LuCuNBr (P3m1)

LuCuNBr was derived from LuCuPI (P3m1; itself made from ScCuS2 by substitution) by replacing P by N, then replacing I by Br.

The geometry is from PBEsol (VASP, 520 eV cutoff) under symmetry constraints. Single-point runs followed with the hybrid HSE06+D3(BJ) (VASP). Values from the machine-learned potential PET-OMat-S follow a separate relaxation.

Computing times, on virtual CPUs of a shared server
Method | k-points | One run
PBEsol (VASP) | 9×9×4 | not given
r2SCAN (GPAW) | 9×9×4 | 2.3 min on 8 CPUs
HSE06+D3(BJ) (VASP) | 5×5×3 | not given
G0W0@PBE (ABINIT) | 4×4×2 | not given
PET-OMat-S | n/a | under 1 s on 1 CPU
One run is the wall time to compute the 4-atom cell from scratch, at fixed geometry with those k-points, plus any analysis of its bands, orbitals and charges, which differs between methods.

A machine-learned potential finds that this structure, once disturbed, distorts and gains at least 71 meV per atom. The formation energy's elemental references include the Br2 molecule.

data_LuCuNBr
_symmetry_space_group_name_H-M 'P3m1'
_symmetry_Int_Tables_number 156
_cell_length_a 3.615
_cell_length_b 3.615
_cell_length_c 6.257
_cell_angle_alpha 90
_cell_angle_beta 90
_cell_angle_gamma 120
loop_
_atom_site_label
_atom_site_fract_x
_atom_site_fract_y
_atom_site_fract_z
N1 0 0 0.7993
Cu1 0 0 0.5048
Br1 0.3333 0.6667 0.2488
Lu1 0.6667 0.3333 0.8899

Property | PBEsol | HSE06+D3(BJ) | PET-OMat-S
Band gap (eV) | 1.63 | 3.21 | n/a
Formation energy (eV/atom) | −1.050 | n/a | −1.012
Volume per atom (Å³) | 17.70 | n/a | 18.62
Harmonic-mean electron mass (m_e) | 0.330 | n/a | n/a

In PBEsol the gap is indirect; the valence edge is mainly Cu d and N p. Local-orbital PBE+D3(BJ) in the program CP2K has no result, as it failed a test of convergence. mBJ in the program VASP has no result, as it failed a test of convergence.

At 0 K, PBEsol finds it unstable, with imaginary vibration at the zone centre (down to 44i cm⁻¹).